Computed properties of ZnCdCu2F8 (Cccm)

ZnCdCu2F8 was modelled from CdCuF4 (I4/mcm) by replacing 50% of the Cd by Zn in an ordered pattern, then rearranging the Zn and Cd atoms into a pattern of space group Cccm.

Structure relaxed by PBE in our DFT code. Also run on that structure: the hybrid r2SCANh (our DFT code) and local-orbital PBE+U (SIESTA; U = 5 eV on Cu 3d).

Computing times, on virtual CPUs of a shared Intel Xeon (Granite Rapids) server
Method | k-points | One run
PBE (our DFT code) | 4×4×3 | 52 s on 6 CPUs
PBE+U (SIESTA) | 4×4×3 | not given
r2SCAN (our DFT code) | 4×4×3 | 2.1 min on 4 CPUs
r2SCANh (our DFT code) | 2×2×2 | 4.7 min on 8 CPUs
One run is the wall time to compute the 24-atom cell from scratch, at fixed geometry with those k-points, plus any analysis of its bands, orbitals and charges, which differs between methods.

The r2SCANh k-mesh misses a band edge, which was reached by a step of 0.16 eV along the PBE bands. Bulk ZnCdCu2F8 (Cccm order) was computed with parallel spins. At its relaxed geometry under PBE, the lower of two antiparallel starts ends within 15 meV per magnetic atom, so the true order is left open.

data_ZnCdCu2F8
_symmetry_space_group_name_H-M 'Cccm'
_symmetry_Int_Tables_number 66
_cell_length_a 7.444
_cell_length_b 10.236
_cell_length_c 7.557
_cell_angle_alpha 90
_cell_angle_beta 90
_cell_angle_gamma 90
loop_
_atom_site_label
_atom_site_fract_x
_atom_site_fract_y
_atom_site_fract_z
F1 0.268 0.1196 0.316
F2 0.0782 0.3892 0
F3 0.0529 0.1283 0
Cu1 0.25 0.25 0
Cu2 0.25 0.75 0
Zn1 0 0.5 0.25
Cd1 0 0 0.25

Method | Band gap (eV) | Formation energy (eV/atom) | Spin moment per atom (μB) | Volume per atom (Å³)
PBE | 0.96 | −1.827 | 0.17 | 12.00
r2SCANh | 3.77 | n/a | 0.17 | n/a
PBE+U | 2.74 | n/a | 0.17 | n/a

In PBE the valence edge is mainly F p and Cu d; the conduction edge is mainly Cu d and F p. In Quantum ESPRESSO, PBE gives a band gap of 0.75 eV.

At 0 K, the machine-learned potential SevenNet-0 finds it unstable, with imaginary vibration at the zone centre (down to 43i cm⁻¹).